Trigonal BaTaSbO6 from first principles

The starting structure is that of PbSb2O6 (P-31m), with Pb replaced by Ba and half of the Sb replaced by Ta in one ordered arrangement.

Method
PBEsol: plane-wave DFT (Quantum ESPRESSO), gave the structure
HSE06@PBE: hybrid DFT (GPAW), at the PBEsol geometry
SevenNet-0: machine-learned potential, relaxed for itself
PBE: plane-wave DFT (VASP), at the PBEsol geometry

Computing times, on virtual CPUs of a shared server
Method | k-points | One run
PBEsol (Quantum ESPRESSO) | 6×6×5 | 85 s on 4 CPUs
PBE (VASP) | 6×6×5 | not given
HSE06@PBE (GPAW) | 3×3×3 | not given
SevenNet-0 | n/a | under 1 s on 1 CPU
One run is the wall time to compute the 9-atom cell from scratch, at fixed geometry with those k-points, plus any analysis of its bands, orbitals and charges, which differs between methods.

Properties
Property | Method and value
Band gap (eV) | PBEsol gives 2.74, HSE06@PBE gives 4.52, PBE gives 2.77
Formation energy (eV/atom) | PBEsol gives −2.467, SevenNet-0 gives −2.482
Volume per atom (Å³) | PBEsol gives 15.74, SevenNet-0 gives 16.28
Bulk modulus (GPa) | PBEsol gives 92, SevenNet-0 gives 81
Harmonic-mean electron mass (m_e) | PBEsol gives 0.557, PBE gives 0.569
Harmonic-mean hole mass (m_e) | PBEsol gives 1.96, PBE gives 1.89
Mean electronic permittivity | PBE gives 3.79
Shear modulus (GPa) | PBEsol gives 39, SevenNet-0 gives 35

In PBEsol the gap is direct; the valence edge is mainly O p.

Stability
At 0 K, PBEsol finds no imaginary vibration at the zone centre.

Structure
The crystal is trigonal (P312). Its primitive cell in fractional coordinates:
a, b, c = 5.37, 5.37, 5.672 Å; α, β, γ = 90°, 90°, 120°
O 0.7238 0.0583 0.698
O 0.9417 0.6655 0.698
O 0.3345 0.2762 0.698
O 0.7238 0.6655 0.302
O 0.3345 0.0583 0.302
O 0.9417 0.2762 0.302
Sb 0 0 0.5
Ba 0.3333 0.6667 0
Ta 0.6667 0.3333 0.5

Ba has 6 O at 2.71 Å; Ta has 6 O at 2.00 Å; Sb has 6 O at 2.01 Å.